Crystal record: MnZnSTe (R3m)

This crystal was built from HgZnSTe (R3m; itself made from HgTe by substitution) by replacing Hg by Cu, then replacing Cu by Mn.

How was it computed?
The geometry is from PBEsol (VASP, 500 eV cutoff) under symmetry constraints. Single-point runs followed with LDA (GPAW). Values from the machine-learned potential MACE-MPA-0 follow a separate relaxation.

Computing times, on virtual CPUs of a shared Intel Xeon server
Method | k-points | One run
PBEsol (VASP) | 11×11×11 | not given
LDA (GPAW) | 11×11×11 | 11 min on 4 CPUs
MACE-MPA-0 | n/a | under 1 s on 1 CPU
One run is the wall time to compute the 4-atom cell from scratch, at fixed geometry with those k-points, plus any analysis of its bands, orbitals and charges, which differs between methods.

The formation energy's elemental references include antiferromagnetic fcc Mn and the S8 molecule. The Fermi velocity is from interpolated bands, which at times puts it 10 to 20% too low. The density of states is a broadened average over interpolated bands, and can be 20% or more from the value at the Fermi level itself. Bulk MnZnSTe was computed with parallel spins. At its relaxed geometry under PBEsol, the lower of two antiparallel starts ends about 230 meV per magnetic atom lower, so the moment, gap and stability given are not the ground state's.

Where are the atoms?
The crystal is trigonal (R3m). Its primitive cell in extended XYZ format, in Å:
4
Lattice="-3.9743 0 0 1.9872 -3.4419 0 1.9872 1.1473 6.9291" pbc="T T T"
S 1.987 -1.147 6.089
Zn 0 -2.295 6.746
Te 0 0 2.462
Mn 1.987 -1.147 3.759

What does the calculation predict?
Property | PBEsol | MACE-MPA-0 | LDA
Formation energy (eV/atom) | −0.277 | −0.415 | n/a
Spin moment per atom (μB) | 1.16 | n/a | 1.12
Volume per atom (Å³) | 23.70 | 25.45 | n/a
Bulk modulus (GPa) | n/a | 39 | n/a
Density of states at E_F (states/eV per atom) | 0.69 | n/a | 0.77
Mean Fermi velocity (10⁵ m/s) | 1.5 | n/a | 1.5

It has no band gap in PBEsol, and the states at the Fermi level are mainly Mn d.

What is known of its stability?
At 0 K, MACE-MPA-0 finds no imaginary vibration in a supercell of 16 atoms.